Relaxed structures: BN

In BN, one N atom in 18 (site 1 of 2) was replaced by C, O or S. All runs used one cell of 36 atoms, in which the atoms and the lattice relaxed.

C substituting for N (site 1 of 2) in BN (P-6m2), 1 in 18, spin-polarized, relaxed in rev-vdW-DF2 (VASP):
{"group": "R3m", "cell": {"a": 7.565, "c": 19.37}, "sites": [["B", "3a", 0, 0, 0.0555], ["B", "3a", 0, 0, 0.389], ["B", "3a", 0, 0, 0.723], ["B", "9b", 0.1035, 0.5517, 0.5555], ["B", "9b", 0.1108, 0.5554, 0.2219], ["B", "9b", 0.111, 0.2219, 0.2218], ["B", "18c", 0, 0.3333, 0.7225], ["C", "3a", 0, 0, 0.8893], ["N", "3a", 0, 0, 0.2217], ["N", "3a", 0, 0, 0.5553], ["N", "9b", 0.2222, 0.4444, 0.7225], ["N", "9b", 0.2222, 0.4444, 0.3893], ["N", "9b", 0.2222, 0.4444, 0.0557], ["N", "18c", 0.0007, 0.3361, 0.8886]]}

S substituting for N (site 1 of 2) in BN (P-6m2), 1 in 18, spin-polarized, relaxed in rev-vdW-DF2 (VASP):
{"group": "R3m", "cell": {"a": 7.641, "c": 19.379}, "sites": [["B", "3a", 0, 0, 0.278], ["B", "3a", 0, 0, 0.6107], ["B", "3a", 0, 0, 0.9447], ["B", "9b", 0.2048, 0.4096, 0.4445], ["B", "9b", 0.2195, 0.1097, 0.1111], ["B", "9b", 0.2221, 0.111, 0.4443], ["B", "18c", 0, 0.3333, 0.9445], ["N", "3a", 0, 0, 0.111], ["N", "3a", 0, 0, 0.4443], ["N", "9b", 0.1111, 0.5555, 0.2775], ["N", "9b", 0.1111, 0.5555, 0.6113], ["N", "9b", 0.1111, 0.5556, 0.9446], ["N", "18c", 0.0014, 0.3416, 0.7777], ["S", "3a", 0, 0, 0.7783]]}
